Crystal record: Sr2LaFe2RuO9 (P-3m1)

This crystal was modelled from Sr2LaFe3O9 (P-3m1) by replacing 33.3% of the Fe by Ru in an ordered pattern.

We optimised the atoms and lattice with plane-wave r2SCAN in our DFT code, keeping the symmetry. We then ran LDA+U (VASP; U = 4.3 eV on Fe d) on the result. For comparison we relaxed it with PBEsol (our DFT code).

Computing times, on virtual CPUs of a shared AMD EPYC server
Method | k-points | One run
r2SCAN (our DFT code) | 7×7×5 | 2.4 min on 1 CPU
PBEsol (our DFT code) | 7×7×5 | 89 s on 1 CPU
LDA+U (VASP) | 7×7×5 | not given
r2SCAN+rVV10 (our DFT code) | 7×7×5 | 97 s on 4 CPUs
r2SCAN+SOC (VASP) | 7×7×5 | not given
HSE06 (our DFT code) | 7×7×5 | 70 s on 16 CPUs
One run is the wall time to compute the 15-atom cell from scratch, at fixed geometry with those k-points, plus any analysis of its bands, orbitals and charges, which differs between methods.

A machine-learned potential finds that this structure, once disturbed, distorts and gains at least 15 meV per atom. r2SCAN tends to overstate a metal's moments. r2SCAN often misses the gap of magnetic compounds like this one. Bulk Sr2LaFe2RuO9 was computed with parallel spins. At its relaxed geometry under PBEsol, one antiparallel start ends about 235 meV per magnetic atom higher, and no other order was tried. That test may not hold for r2SCAN, which finds much larger moments.

The crystal is trigonal, P-3m1 (No. 164), with a = 5.514 Å, c = 6.765 Å. Its sites are O 3e (0, 1/2, 0), 6i (0.3286, 0.1643, 0.327); Ru 1b (0, 0, 1/2); Fe 2d (2/3, 1/3, 0.163); Sr 2d (1/3, 2/3, 0.331); La 1a (0, 0, 0).

Property | Method and value
Formation energy (eV/atom) | r2SCAN gives −2.372, PBEsol gives −2.162
Spin moment per atom (μB) | r2SCAN gives 0.75, PBEsol gives 0.61, LDA+U gives 0.63
Volume per atom (Å³) | r2SCAN gives 11.87, PBEsol gives 11.39
Bulk modulus (GPa) | PBEsol gives 182

It has no band gap in r2SCAN, and the states at the Fermi level are mainly Fe d, O p and Ru d. PBEsol+DMFT in the program w2dynamics has no result, as it moved more charge than its fixed density allows.

At 0 K, r2SCAN finds no imaginary vibration at the zone centre, though PBEsol finds it unstable, with imaginary vibration at the zone centre (down to 148i cm⁻¹).